Relaxed structures: Al2PSb

Shear strain was applied to Al2PSb between [1-100] and [11-20]. The strain is the decrease of the right angle between them, in hundredths of a radian. Indices refer to the conventional cell of the ordered crystal (R3m). Only the atoms relaxed in the strained cells.

Al2PSb (R3m), relaxed in PBE (VASP):
{"group": "R3m", "cell": {"a": 4.142, "c": 20.412}, "sites": [["Al", "3a", 0, 0, 0.5085], ["Al", "3a", 0, 0, 0.9923], ["P", "3a", 0, 0, 0.6254], ["Sb", "3a", 0, 0, 0.1238]]}

Al2PSb (R3m), +1.2% shear strain between [1-100] and [11-20], relaxed in PBE (VASP):
4
Lattice="3.5993 2.0924 0 0.0249 4.1418 0 1.1832 -2.0637 6.804" pbc="T T T"
Sb 3.599 2.088 2.527
Al 2.391 0.02 3.575
P 2.391 0.012 5.962
Al 1.208 2.08 6.648

Al2PSb (R3m), +1.2% shear strain between [1-100] and [11-20], relaxed in PBEsol (SIESTA):
4
Lattice="3.5836 2.0833 0 0.0247 4.1237 0 1.1781 -2.0547 6.7699" pbc="T T T"
Sb 3.584 2.078 2.512
Al 2.381 0.02 3.553
P 2.381 0.011 5.936
Al 1.203 2.072 6.616

Al2PSb (R3m), +2.4% shear strain between [1-100] and [11-20], relaxed in PBE (VASP):
4
Lattice="3.6117 2.1139 0 0.0497 4.1418 0 1.1708 -2.0565 6.804" pbc="T T T"
Sb 3.612 2.104 2.527
Al 2.391 0.04 3.575
P 2.391 0.023 5.962
Al 1.22 2.089 6.648

Al2PSb (R3m), +2.4% shear strain between [1-100] and [11-20], relaxed in PBEsol (SIESTA):
4
Lattice="3.596 2.1047 0 0.0495 4.1237 0 1.1657 -2.0476 6.7699" pbc="T T T"
Sb 3.596 2.095 2.512
Al 2.381 0.04 3.553
P 2.381 0.022 5.936
Al 1.215 2.081 6.616

Al2PSb (R3m), +3.6% shear strain between [1-100] and [11-20], relaxed in PBE (VASP):
4
Lattice="3.6241 2.1354 0 0.0746 4.1418 0 1.1583 -2.0494 6.804" pbc="T T T"
Sb 3.625 2.121 2.527
Al 2.391 0.059 3.575
P 2.391 0.035 5.961
Al 1.232 2.099 6.648

Al2PSb (R3m), +3.6% shear strain between [1-100] and [11-20], relaxed in PBEsol (GPAW):
4
Lattice="3.5908 2.1158 0 0.0739 4.1037 0 1.1477 -2.0305 6.74" pbc="T T T"
Sb 3.592 2.101 2.499
Al 2.369 0.059 3.537
P 2.369 0.033 5.911
Al 1.221 2.081 6.588

Al2PSb (R3m), +3.6% shear strain between [1-100] and [11-20], relaxed in r2SCAN (VASP):
4
Lattice="3.5991 2.1207 0 0.074 4.1131 0 1.1503 -2.0352 6.7582" pbc="T T T"
Sb 3.6 2.106 2.51
Al 2.375 0.059 3.549
P 2.375 0.035 5.921
Al 1.224 2.084 6.606
